Relaxed structures: BaMgAu

In BaMgAu, every Au atom was replaced by Cu, Zn or Ag. Each began in the structure of BaMgAu, and the atoms and the lattice relaxed within its symmetry.

BaMgAu (P4/nmm), relaxed in r2SCAN+rVV10 (VASP):
{"group": "P4/nmm", "origin": 2, "cell": {"a": 4.466, "c": 8.849}, "sites": [["Au", "2c", 0.25, 0.25, 0.1908], ["Ba", "2c", 0.25, 0.25, 0.6644], ["Mg", "2a", 0.25, 0.75, 0]]}

BaMgAu (P4/nmm), relaxed in LDA (SIESTA) (doubtful: it relaxed to a cell whose proportions differ from the given one's by over 8%):
{"group": "P4/nmm", "origin": 2, "cell": {"a": 4.5, "c": 8.083}, "sites": [["Au", "2c", 0.25, 0.25, 0.2027], ["Ba", "2c", 0.25, 0.25, 0.6565], ["Mg", "2a", 0.25, 0.75, 0]]}

BaMgCu (P4/nmm), relaxed in r2SCAN+rVV10 (VASP):
{"group": "P4/nmm", "origin": 2, "cell": {"a": 4.338, "c": 9.348}, "sites": [["Ba", "2c", 0.25, 0.25, 0.6752], ["Cu", "2c", 0.25, 0.25, 0.1779], ["Mg", "2a", 0.25, 0.75, 0]]}

BaMgCu (P4/nmm), relaxed in LDA (SIESTA) (doubtful: it relaxed to a cell whose proportions differ from the given one's by over 8%):
{"group": "P4/nmm", "origin": 2, "cell": {"a": 4.351, "c": 8.312}, "sites": [["Ba", "2c", 0.25, 0.25, 0.6621], ["Cu", "2c", 0.25, 0.25, 0.1919], ["Mg", "2a", 0.25, 0.75, 0]]}

BaMgZn (P4/nmm), relaxed in PBEsol (our DFT code) (doubtful: two programs disagree under PBEsol):
{"group": "P4/nmm", "origin": 2, "cell": {"a": 4.575, "c": 8.581}, "sites": [["Ba", "2c", 0.25, 0.25, 0.6628], ["Mg", "2a", 0.25, 0.75, 0], ["Zn", "2c", 0.25, 0.25, 0.2021]]}

BaMgZn (P4/nmm), relaxed in r2SCAN+rVV10 (VASP):
{"group": "P4/nmm", "origin": 2, "cell": {"a": 4.61, "c": 8.695}, "sites": [["Ba", "2c", 0.25, 0.25, 0.6655], ["Mg", "2a", 0.25, 0.75, 0], ["Zn", "2c", 0.25, 0.25, 0.1976]]}

BaMgZn (P4/nmm), relaxed in LDA (SIESTA):
{"group": "P4/nmm", "origin": 2, "cell": {"a": 4.502, "c": 8.314}, "sites": [["Ba", "2c", 0.25, 0.25, 0.6577], ["Mg", "2a", 0.25, 0.75, 0], ["Zn", "2c", 0.25, 0.25, 0.2076]]}

BaMgAg (P4/nmm), relaxed in r2SCAN+rVV10 (VASP):
{"group": "P4/nmm", "origin": 2, "cell": {"a": 4.695, "c": 8.434}, "sites": [["Ag", "2c", 0.25, 0.25, 0.1959], ["Ba", "2c", 0.25, 0.25, 0.6628], ["Mg", "2a", 0.25, 0.75, 0]]}

BaMgAg (P4/nmm), relaxed in LDA (SIESTA):
{"group": "P4/nmm", "origin": 2, "cell": {"a": 4.577, "c": 8.187}, "sites": [["Ag", "2c", 0.25, 0.25, 0.1992], ["Ba", "2c", 0.25, 0.25, 0.6598], ["Mg", "2a", 0.25, 0.75, 0]]}

BaMgZn (P4/nmm), held on the lattice of BaMgAu, relaxed in r2SCAN (our DFT code):
{"group": "P4/nmm", "origin": 2, "cell": {"a": 4.463, "c": 9.242}, "sites": [["Ba", "2c", 0.25, 0.25, 0.6706], ["Mg", "2a", 0.25, 0.75, 0], ["Zn", "2c", 0.25, 0.25, 0.1913]]}

BaMgZn (P4/nmm), held on the lattice of BaMgAu, relaxed in PBEsol (our DFT code):
{"group": "P4/nmm", "origin": 2, "cell": {"a": 4.469, "c": 8.645}, "sites": [["Ba", "2c", 0.25, 0.25, 0.6602], ["Mg", "2a", 0.25, 0.75, 0], ["Zn", "2c", 0.25, 0.25, 0.2033]]}

BaMgZn (P4/nmm), held on the lattice of BaMgAu, relaxed in r2SCAN+rVV10 (VASP):
{"group": "P4/nmm", "origin": 2, "cell": {"a": 4.465, "c": 8.855}, "sites": [["Ba", "2c", 0.25, 0.25, 0.6633], ["Mg", "2a", 0.25, 0.75, 0], ["Zn", "2c", 0.25, 0.25, 0.199]]}

BaMgZn (P4/nmm), held on the lattice of BaMgAu, relaxed in LDA (SIESTA) (doubtful: it relaxed to a cell whose proportions differ from the given one's by over 8%):
{"group": "P4/nmm", "origin": 2, "cell": {"a": 4.496, "c": 8.097}, "sites": [["Ba", "2c", 0.25, 0.25, 0.6535], ["Mg", "2a", 0.25, 0.75, 0], ["Zn", "2c", 0.25, 0.25, 0.209]]}
